LaSc2YO6 (R32)

LaSc2YO6 was built from LaSc2BiO6 (R32; itself made from LaAlO3 by substitution) by replacing Bi by Lu, then replacing Lu by Y.

VASP relaxed the cell in PBE, with PBE PAW potentials (O, Sc_sv, Y_sv, La), a 520 eV cutoff, Gaussian smearing of 0.02 eV. That geometry also served for the hybrid HSE06 (VASP). A copy was also relaxed with the machine-learned potential MACE-MPA-0.

Computing times, on virtual CPUs of a shared server
Method | k-points | One run
PBE (VASP) | 6×6×6 | 3.9 min on 1 CPU
HSE06 (VASP) | 3×3×3 | 10 min on 4 CPUs
MACE-MPA-0 | n/a | under 1 s on 1 CPU
One run is the wall time to compute the 10-atom cell from scratch, at fixed geometry with those k-points, plus any analysis of its bands, orbitals and charges, which differs between methods.

A machine-learned potential finds that this structure, once disturbed, distorts and gains at least 24 meV per atom.

Property | Method and value
Band gap (eV) | PBE gives 3.94, HSE06 gives 5.61
Formation energy (eV/atom) | PBE gives −3.487, MACE-MPA-0 gives −3.623
Volume per atom (Å³) | PBE gives 13.17, MACE-MPA-0 gives 13.14
Harmonic-mean electron mass (m_e) | PBE gives 0.896
Harmonic-mean hole mass (m_e) | PBE gives 0.83

In PBE the gap is direct; the valence edge is mainly O p; the conduction edge is mainly Sc d. mBJ in the program VASP has no result, as it failed a test of convergence.

At 0 K, MACE-MPA-0 finds it unstable, with imaginary vibration at the zone centre (down to 148i cm⁻¹).

The crystal is trigonal (R32). Its primitive cell in extended XYZ format, in Å:
10
Lattice="2.8666 1.655 4.6255 -2.8666 1.655 4.6255 0 -3.31 4.6255" pbc="T T T"
O 1.7 -0.365 4.626
O -1.166 -1.29 4.626
O -0.534 1.655 4.626
O 1.104 1.911 6.938
O -2.207 0 6.938
O 1.104 -1.911 6.938
Sc 0 0 10.413
Sc 0 0 3.463
La 0 0 0
Y 0 0 6.938